Relaxed structures: ScFe4Al8

One point defect at a time was put into ScFe4Al8: Al vacancy (14-fold site); Sc-on-Fe antisite. The perfect cell has 26 atoms. Its lattice was held, and the atoms relaxed.

ScFe4Al8 (I4/mmm), spin-polarized, relaxed in r2SCAN:
{"group": "I4/mmm", "cell": {"a": 8.612, "c": 4.969}, "sites": [["Al", "8i", 0, 0.3373, 0], ["Al", "8j", 0, 0.2185, 0.5], ["Fe", "8f", 0.25, 0.25, 0.25], ["Sc", "2a", 0, 0, 0]]}

A neutral Al vacancy (14-fold site) in ScFe4Al8 (I4/mmm), 26-atom cell, spin-polarized, relaxed in r2SCAN:
25
Lattice="-4.3062 -4.3062 -2.4844 4.3062 -4.3062 -2.4844 -4.3062 -4.3062 7.4531" pbc="T T T"
Al -1.897 -8.628 -2.476
Al -0.04 -6.702 -2.488
Sc -4.137 -4.306 -2.484
Al 1.473 -4.306 -2.484
Fe 2.108 -2.209 -1.255
Fe -2.171 -6.497 -1.232
Fe 2.133 -6.458 -1.246
Al -2.352 -4.295 -0.1
Al -2.925 -8.612 0
Al -4.304 -6.186 -0.001
Al -0.007 -5.721 0.005
Al -0.015 -2.889 0.006
Fe -2.171 -10.728 1.232
Fe -2.155 -6.449 1.245
Al -4.321 -10.029 2.478
Al -1.897 -8.597 2.476
Al -4.313 -7.197 2.479
Al 0.002 -6.733 2.486
Sc -4.306 -4.306 2.484
Al -1.43 -4.306 2.484
Fe -2.198 -10.71 3.739
Fe -2.173 -6.461 3.73
Fe -2.155 -2.164 3.724
Al -4.346 -6.217 4.973
Al -2.352 -4.317 5.069

A neutral Al vacancy (14-fold site) in ScFe4Al8 (I4/mmm), 26-atom cell, spin-polarized, relaxed in PBEsol:
25
Lattice="-4.2592 -4.2592 -2.4753 4.2592 -4.2592 -2.4753 -4.2592 -4.2592 7.426" pbc="T T T"
Al -1.865 -8.531 -2.465
Al -0.045 -6.618 -2.48
Sc -4.025 -4.259 -2.475
Al 1.504 -4.259 -2.475
Fe -2.148 -6.437 -1.23
Fe 2.096 -6.382 -1.234
Fe 2.073 -2.196 -1.242
Al -2.334 -4.245 -0.099
Al -2.871 -8.518 0
Sc -0.002 -8.518 0
Al -4.257 -6.098 -0.002
Al -0.014 -5.677 0.011
Al -0.026 -2.835 0.011
Fe -2.148 -10.6 1.23
Fe -2.137 -6.385 1.238
Fe 2.122 -6.393 1.238
Al -4.285 -9.943 2.464
Al -1.865 -8.505 2.465
Al -4.273 -7.101 2.464
Al 0.002 -6.679 2.477
Al -1.44 -4.259 2.475
Fe -2.186 -10.581 3.718
Fe -2.163 -6.395 3.709
Al -4.305 -6.16 4.955
Al -2.334 -4.273 5.049

A neutral Sc-on-Fe antisite in ScFe4Al8 (I4/mmm), 26-atom cell, spin-polarized, relaxed in r2SCAN:
26
Lattice="-4.3062 -4.3062 -2.4844 4.3062 -4.3062 -2.4844 -4.3062 -4.3062 7.4531" pbc="T T T"
Al -1.886 -8.638 -2.473
Al -0.073 -6.792 -2.401
Al 1.371 -4.196 -2.403
Fe -2.152 -6.482 -1.218
Sc -2.153 -2.153 -1.242
Fe 2.153 -2.153 -1.242
Al -2.912 -8.603 -0.018
Al -4.315 -6.209 0.014
Al -0.01 -5.705 0.01
Sc 0 0 0
Al -2.443 -4.391 0.075
Al 0.099 -2.936 0.082
Fe -2.133 -10.724 1.187
Fe -2.153 -6.459 1.242
Fe -2.174 -2.194 1.298
Al -4.406 -9.982 2.402
Al -1.863 -8.528 2.409
Al -4.296 -7.214 2.475
Al 0.009 -6.71 2.47
Sc -4.306 -4.306 2.484
Al -1.394 -4.315 2.502
Fe -2.154 -6.436 3.702
Fe -2.153 -2.153 3.727
Al -5.677 -8.723 4.888
Al -4.233 -6.126 4.885
Al -2.42 -4.281 4.958

A neutral Sc-on-Fe antisite in ScFe4Al8 (I4/mmm), 26-atom cell, spin-polarized, relaxed in PBEsol:
26
Lattice="-4.2592 -4.2592 -2.4753 4.2592 -4.2592 -2.4753 -4.2592 -4.2592 7.426" pbc="T T T"
Al -1.855 -8.538 -2.455
Al -0.074 -6.714 -2.38
Al 1.374 -4.152 -2.38
Fe -2.123 -6.397 -1.207
Fe 2.102 -6.406 -1.198
Sc -2.13 -2.13 -1.238
Fe 2.13 -2.13 -1.238
Al -2.879 -8.512 -0.022
Al -4.273 -6.129 0.019
Al -0.005 -5.648 0.023
Sc 0 0 0
Al -2.422 -4.335 0.093
Al 0.103 -2.886 0.099
Fe -2.13 -6.389 1.238
Al -4.362 -9.892 2.377
Al -1.837 -8.442 2.382
Al -4.254 -7.13 2.452
Al 0.014 -6.649 2.456
Sc -4.259 -4.259 2.475
Al -1.38 -4.265 2.498
Fe -6.361 -6.372 3.673
Fe -2.136 -6.381 3.682
Fe -2.13 -2.13 3.713
Al -5.633 -8.625 4.855
Al -4.185 -6.063 4.855
Al -2.405 -4.24 4.93
